Crystal record: Na4SeS3 (P3m1)

Na4SeS3 was modelled from NaSe (P63/mmc) by replacing 75% of the Se by S in an ordered pattern.

VASP relaxed the cell in PBEsol, with PBE PAW potentials (Na_pv, S, Se), a 370 eV cutoff, Gaussian smearing of 0.02 eV. A copy was also relaxed with the hybrid HSE06 (VASP) and the machine-learned potential SevenNet-0.

Computing times, on virtual CPUs of a shared Intel Xeon server
Method | k-points | One run
PBEsol (VASP) | 7×7×3 | 35 s on 1 CPU
mTASK (VASP) | 7×7×3 | 8.7 min on 1 CPU
RS-DDH (VASP) | 4×4×2 | 69 s on 4 CPUs
HSE06 (VASP) | 4×4×2 | 1.9 min on 4 CPUs
SevenNet-0 | n/a | under 1 s on 1 CPU
One run is the wall time to compute the 8-atom cell from scratch, at fixed geometry with those k-points, plus any analysis of its bands, orbitals and charges, which differs between methods. One run of RS-DDH (VASP) leaves out the run for its permittivity. Semilocal runs correct the energies, forces and stresses of HSE06 (VASP) for a coarse k-mesh, and a single run's time leaves them out.

The formation energy's elemental references include the S8 molecule. The HSE06 k-mesh is coarse, which can put its gap about 0.05 eV off.

data_Na4SeS3
_symmetry_space_group_name_H-M 'P3m1'
_symmetry_Int_Tables_number 156
_cell_length_a 4.506
_cell_length_b 4.506
_cell_length_c 10.164
_cell_angle_alpha 90
_cell_angle_beta 90
_cell_angle_gamma 120
loop_
_atom_site_label
_atom_site_fract_x
_atom_site_fract_y
_atom_site_fract_z
Na1 0 0 0.0069
Na2 0 0 0.4986
Na3 0.3333 0.6667 0.2538
Na4 0.6667 0.3333 0.7394
S1 0.3333 0.6667 0.6355
S2 0.6667 0.3333 0.3575
S3 0.6667 0.3333 0.1452
Se1 0.3333 0.6667 0.863

Property | PBEsol | HSE06 | SevenNet-0
Band gap (eV) | 0.95 | 2.12 | n/a
Formation energy (eV/atom) | −0.825 | −0.908 | −0.830
Volume per atom (Å³) | 22.34 | 23.02 | 23.54
Bulk modulus (GPa) | 27 | n/a | 21
Harmonic-mean electron mass (m_e) | 0.419 | 0.488 | n/a
Harmonic-mean hole mass (m_e) | n/a | 0.96 | n/a

In PBEsol the gap is direct; the valence edge is mainly S p and Se p; the conduction edge is mainly S p, S s and Se p. mTASK in the program VASP disagrees on the harmonic-mean electron mass, giving 0.716 m_e.

At 0 K, PBEsol finds no imaginary vibration at the zone centre. Its PBEsol energy of mixing from NaSe and NaS in the P63/mmc structure is +7 meV/atom.